Relaxed structures: MgPt5As

In MgPt5As, one Mg atom in 4 was replaced by Li, Ag or Cd. All runs used one cell of 28 atoms, in which the atoms and the lattice relaxed.

MgPt5As (P4/mmm), relaxed in OFR2 (VASP):
{"group": "P4/mmm", "cell": {"a": 3.933, "c": 7.105}, "sites": [["As", "1d", 0.5, 0.5, 0.5], ["Mg", "1a", 0, 0, 0], ["Pt", "1c", 0.5, 0.5, 0], ["Pt", "4i", 0, 0.5, 0.2778]]}

Li substituting for Mg in MgPt5As (P4/mmm), 1 in 4, relaxed in r2SCAN (VASP):
{"group": "I4/mmm", "cell": {"a": 7.869, "c": 14.277}, "sites": [["As", "8f", 0.25, 0.25, 0.25], ["Li", "2a", 0, 0, 0], ["Mg", "2b", 0, 0, 0.5], ["Mg", "4c", 0, 0.5, 0], ["Pt", "8h", 0.2484, 0.2484, 0], ["Pt", "16n", 0, 0.2482, 0.1385], ["Pt", "16n", 0, 0.2507, 0.3609]]}

Li substituting for Mg in MgPt5As (P4/mmm), 1 in 4, relaxed in PBEsol (VASP):
{"group": "I4/mmm", "cell": {"a": 7.835, "c": 14.172}, "sites": [["As", "8f", 0.25, 0.25, 0.25], ["Li", "2a", 0, 0, 0], ["Mg", "2b", 0, 0, 0.5], ["Mg", "4c", 0, 0.5, 0], ["Pt", "8h", 0.2482, 0.2482, 0], ["Pt", "16n", 0, 0.2479, 0.1385], ["Pt", "16n", 0, 0.2508, 0.3609]]}

Li substituting for Mg in MgPt5As (P4/mmm), 1 in 4, relaxed in OFR2 (VASP):
{"group": "I4/mmm", "cell": {"a": 7.834, "c": 14.245}, "sites": [["As", "8f", 0.25, 0.25, 0.25], ["Li", "2a", 0, 0, 0], ["Mg", "2b", 0, 0, 0.5], ["Mg", "4c", 0, 0.5, 0], ["Pt", "8h", 0.2483, 0.2483, 0], ["Pt", "16n", 0, 0.2481, 0.1378], ["Pt", "16n", 0, 0.2507, 0.3616]]}

Ag substituting for Mg in MgPt5As (P4/mmm), 1 in 4, relaxed in r2SCAN (VASP):
{"group": "I4/mmm", "cell": {"a": 7.898, "c": 14.351}, "sites": [["Ag", "2a", 0, 0, 0], ["As", "8f", 0.25, 0.25, 0.25], ["Mg", "2b", 0, 0, 0.5], ["Mg", "4c", 0, 0.5, 0], ["Pt", "8h", 0.2482, 0.2482, 0.5], ["Pt", "16n", 0, 0.2497, 0.3603], ["Pt", "16n", 0, 0.2515, 0.1403]]}

Ag substituting for Mg in MgPt5As (P4/mmm), 1 in 4, relaxed in PBEsol (VASP):
{"group": "I4/mmm", "cell": {"a": 7.865, "c": 14.229}, "sites": [["Ag", "2a", 0, 0, 0], ["As", "8f", 0.25, 0.25, 0.25], ["Mg", "2b", 0, 0, 0.5], ["Mg", "4c", 0, 0.5, 0], ["Pt", "8h", 0.2486, 0.2486, 0.5], ["Pt", "16n", 0, 0.2499, 0.3601], ["Pt", "16n", 0, 0.2508, 0.14]]}

Ag substituting for Mg in MgPt5As (P4/mmm), 1 in 4, relaxed in OFR2 (VASP):
{"group": "I4/mmm", "cell": {"a": 7.865, "c": 14.299}, "sites": [["Ag", "2a", 0, 0, 0], ["As", "8f", 0.25, 0.25, 0.25], ["Mg", "2b", 0, 0, 0.5], ["Mg", "4c", 0, 0.5, 0], ["Pt", "8h", 0.2484, 0.2484, 0.5], ["Pt", "16n", 0, 0.2497, 0.3608], ["Pt", "16n", 0, 0.2512, 0.1395]]}

Cd substituting for Mg in MgPt5As (P4/mmm), 1 in 4, relaxed in r2SCAN (VASP):
{"group": "I4/mmm", "cell": {"a": 7.922, "c": 14.301}, "sites": [["As", "8f", 0.25, 0.25, 0.25], ["Cd", "2a", 0, 0, 0], ["Mg", "2b", 0, 0, 0.5], ["Mg", "4c", 0, 0.5, 0], ["Pt", "8h", 0.2473, 0.2473, 0.5], ["Pt", "16n", 0, 0.2493, 0.3601], ["Pt", "16n", 0, 0.2531, 0.1411]]}

Cd substituting for Mg in MgPt5As (P4/mmm), 1 in 4, relaxed in PBEsol (VASP):
{"group": "I4/mmm", "cell": {"a": 7.886, "c": 14.199}, "sites": [["As", "8f", 0.25, 0.25, 0.25], ["Cd", "2a", 0, 0, 0], ["Mg", "2b", 0, 0, 0.5], ["Mg", "4c", 0, 0.5, 0], ["Pt", "8h", 0.2476, 0.2476, 0.5], ["Pt", "16n", 0, 0.2494, 0.3601], ["Pt", "16n", 0, 0.2527, 0.1409]]}

Cd substituting for Mg in MgPt5As (P4/mmm), 1 in 4, relaxed in OFR2 (VASP):
{"group": "I4/mmm", "cell": {"a": 7.888, "c": 14.256}, "sites": [["As", "8f", 0.25, 0.25, 0.25], ["Cd", "2a", 0, 0, 0], ["Mg", "2b", 0, 0, 0.5], ["Mg", "4c", 0, 0.5, 0], ["Pt", "8h", 0.2474, 0.2474, 0.5], ["Pt", "16n", 0, 0.2493, 0.3606], ["Pt", "16n", 0, 0.253, 0.1404]]}
